Relaxed structures: TiVZn6

A uniaxial stress strained TiVZn6 along [110]. Positive strain is tensile. The atoms and the rest of the lattice relaxed, so that the only stress is the imposed one.

TiVZn6 (P4/mmm), +0.5% uniaxial strain along [110], relaxed in PBE:
{"group": "Cmmm", "cell": {"a": 5.483, "b": 5.507, "c": 7.708}, "sites": [["Ti", "2a", 0, 0, 0], ["V", "2d", 0, 0, 0.5], ["Zn", "2b", 0, 0.5, 0], ["Zn", "2c", 0, 0.5, 0.5], ["Zn", "8m", 0.25, 0.25, 0.2558]]}

TiVZn6 (P4/mmm), +1% uniaxial strain along [110], relaxed in PBE:
{"group": "Cmmm", "cell": {"a": 5.486, "b": 5.535, "c": 7.682}, "sites": [["Ti", "2a", 0, 0, 0], ["V", "2d", 0, 0, 0.5], ["Zn", "2b", 0, 0.5, 0], ["Zn", "2c", 0, 0.5, 0.5], ["Zn", "8m", 0.25, 0.25, 0.2559]]}

TiVZn6 (P4/mmm), +1.5% uniaxial strain along [110], relaxed in PBE:
{"group": "Cmmm", "cell": {"a": 5.49, "b": 5.562, "c": 7.654}, "sites": [["Ti", "2a", 0, 0, 0], ["V", "2d", 0, 0, 0.5], ["Zn", "2b", 0, 0.5, 0], ["Zn", "2c", 0, 0.5, 0.5], ["Zn", "8m", 0.25, 0.25, 0.2559]]}

TiVZn6 (P4/mmm), +1.5% uniaxial strain along [110], other dimensions held, relaxed in PBE:
{"group": "Cmmm", "cell": {"a": 5.48, "b": 5.562, "c": 7.735}, "sites": [["Ti", "2a", 0, 0, 0], ["V", "2d", 0, 0, 0.5], ["Zn", "2b", 0, 0.5, 0], ["Zn", "2c", 0, 0.5, 0.5], ["Zn", "8m", 0.25, 0.25, 0.256]]}
